Computed properties of HfZrV2Te8 (P2/m)

This crystal was built from HfZrTa2Te8 (P2/m; itself made from ZrTaTe4 by substitution) by replacing Ta by V.

VASP relaxed the cell in PBE+D3(BJ), with PBE PAW potentials (V_sv, Zr_sv, Te, Hf_pv), a 500 eV cutoff, Gaussian smearing of 0.1 eV. That geometry also served for LAK (VASP) and LDA (Quantum ESPRESSO).

Computing times, on virtual CPUs of a shared server
Method | k-points | One run
PBE+D3(BJ) (VASP) | 5×9×3 | not given
LDA (Quantum ESPRESSO) | 5×9×3 | 14 min on 8 CPUs
LAK (VASP) | 5×9×3 | not given
One run is the wall time to compute the 12-atom cell from scratch, at fixed geometry with those k-points, plus any analysis of its bands, orbitals and charges, which differs between methods.

A machine-learned potential finds that this structure, once disturbed, distorts and gains at least 12 meV per atom. The density of states is a broadened average over interpolated bands, and can be 20% or more from the value at the Fermi level itself. The spins were started parallel, and another order may lie lower.

The crystal is monoclinic (P2/m). Its primitive cell in JSON:
{"lattice_angstrom": [[0.0, 0.0124, 6.5236], [3.7415, 0.0, 0.0], [0.0, 12.7645, 0.026]], "species": ["Zr", "Te", "Te", "Te", "Te", "Te", "Te", "Te", "Te", "Hf", "V", "V"], "fractional": [[0.5, 0.5, 0.5], [0.3336, 0.0, 0.8726], [0.3316, 0.0, 0.3532], [0.1648, 0.5, 0.6459], [0.1664, 0.5, 0.1273], [0.8336, 0.5, 0.8727], [0.8352, 0.5, 0.3541], [0.6684, 0.0, 0.6468], [0.6664, 0.0, 0.1274], [0.0, 0.0, 0.5], [0.0, 0.0, 0.0], [0.5, 0.5, 0.0]]}

Formation energy (eV/atom): PBE+D3(BJ) gives −0.551
Spin moment per atom (μB): PBE+D3(BJ) gives 0.20, LAK gives 0.21, LDA gives 0.00
Volume per atom (Å³): PBE+D3(BJ) gives 25.96
Density of states within 0.4 eV of E_F (states/eV per atom): PBE+D3(BJ) gives 0.59, LAK gives 0.41, LDA gives 0.69

It has no band gap in PBE+D3(BJ), and the states at the Fermi level are mainly V d.